Cubic CoNi2 from first principles

This crystal was derived from CoCu2 (Fm-3m; itself made from NiSi2 by substitution) by replacing Cu by Ni.

The geometry is from PBEsol (GPAW, 650 eV cutoff) under symmetry constraints. Single-point runs followed with r2SCAN (VASP). Values from the machine-learned potential SevenNet-0 follow a separate relaxation.

Computing times, on virtual CPUs of a shared Intel Xeon server
Method | k-points | One run
PBEsol (GPAW) | 13×13×13 | 10 min on 2 CPUs
r2SCAN (VASP) | 13×13×13 | not given
SevenNet-0 | n/a | under 1 s on 1 CPU
One run is the wall time to compute the 3-atom cell from scratch, at fixed geometry with those k-points, plus any analysis of its bands, orbitals and charges, which differs between methods.

A machine-learned potential finds that this structure, once disturbed, distorts and gains at least 500 meV per atom. The Fermi velocity is from interpolated bands, which at times puts it 10 to 20% too low. The density of states is a broadened average over interpolated bands, and can be 20% or more from the value at the Fermi level itself. The spins were started parallel, and another order may lie lower. A review of the runs doubts the density of states from PBEsol (GPAW), as the average over energy may be far from the value at the Fermi level itself, and can even change the other way.

The crystal is cubic (Fm-3m). Its primitive cell in POSCAR format:
CoNi2
1.0
0 2.6518 2.6518
2.6518 0 2.6518
2.6518 2.6518 0
Co Ni
1 2
Direct
0 0 0
0.25 0.25 0.25
0.75 0.75 0.75

At 0 K, SevenNet-0 finds almost no stiffness against one strain. In PBEsol it is unstable against its elements.

Property | Method and value
Formation energy (eV/atom) | PBEsol gives 0.562, SevenNet-0 gives 0.546
Spin moment per atom (μB) | PBEsol gives 1.07, r2SCAN gives 1.17
Volume per atom (Å³) | PBEsol gives 12.43, SevenNet-0 gives 13.00
Density of states at E_F (states/eV per atom) | PBEsol gives 1.78, r2SCAN gives 1.58
Mean Fermi velocity (10⁵ m/s) | PBEsol gives 1.4, r2SCAN gives 1.6

It has no band gap in PBEsol, and the states at the Fermi level are mainly Ni d and Co d.